Relaxed structures: Tl3Mg

A uniaxial stress strained Tl3Mg along [11-20]. Positive strain is tensile. The atoms and the rest of the lattice relaxed, so that the only stress is the imposed one.

Tl3Mg (P63/mmc), -3% uniaxial strain along [11-20], relaxed in LDA (Quantum ESPRESSO):
{"group": "Cmcm", "cell": {"a": 6.405, "b": 11.626, "c": 5.403}, "sites": [["Mg", "4c", 0, 0.3312, 0.75], ["Tl", "4c", 0, 0.1749, 0.25], ["Tl", "8g", 0.2497, 0.4196, 0.25]]}

Tl3Mg (P63/mmc), -1.5% uniaxial strain along [11-20], relaxed in LDA (Quantum ESPRESSO):
{"group": "Cmcm", "cell": {"a": 6.504, "b": 11.567, "c": 5.359}, "sites": [["Mg", "4c", 0, 0.3321, 0.75], ["Tl", "4c", 0, 0.1725, 0.25], ["Tl", "8g", 0.2487, 0.418, 0.25]]}

Tl3Mg (P63/mmc), +1.5% uniaxial strain along [11-20], relaxed in LDA (Quantum ESPRESSO):
{"group": "Cmcm", "cell": {"a": 6.702, "b": 11.242, "c": 5.353}, "sites": [["Mg", "4c", 0, 0.3345, 0.25], ["Tl", "4c", 0, 0.1627, 0.75], ["Tl", "8g", 0.2442, 0.4126, 0.75]]}

Tl3Mg (P63/mmc), +3% uniaxial strain along [11-20], relaxed in LDA (Quantum ESPRESSO):
{"group": "Cmcm", "cell": {"a": 6.801, "b": 11.11, "c": 5.343}, "sites": [["Mg", "4c", 0, 0.3354, 0.25], ["Tl", "4c", 0, 0.1579, 0.75], ["Tl", "8g", 0.2416, 0.4098, 0.75]]}

Tl3Mg (P63/mmc), +3% uniaxial strain along [11-20], other dimensions held, relaxed in LDA (Quantum ESPRESSO):
{"group": "Cmcm", "cell": {"a": 6.801, "b": 11.437, "c": 5.339}, "sites": [["Mg", "4c", 0, 0.3342, 0.25], ["Tl", "4c", 0, 0.1636, 0.75], ["Tl", "8g", 0.2443, 0.4131, 0.75]]}
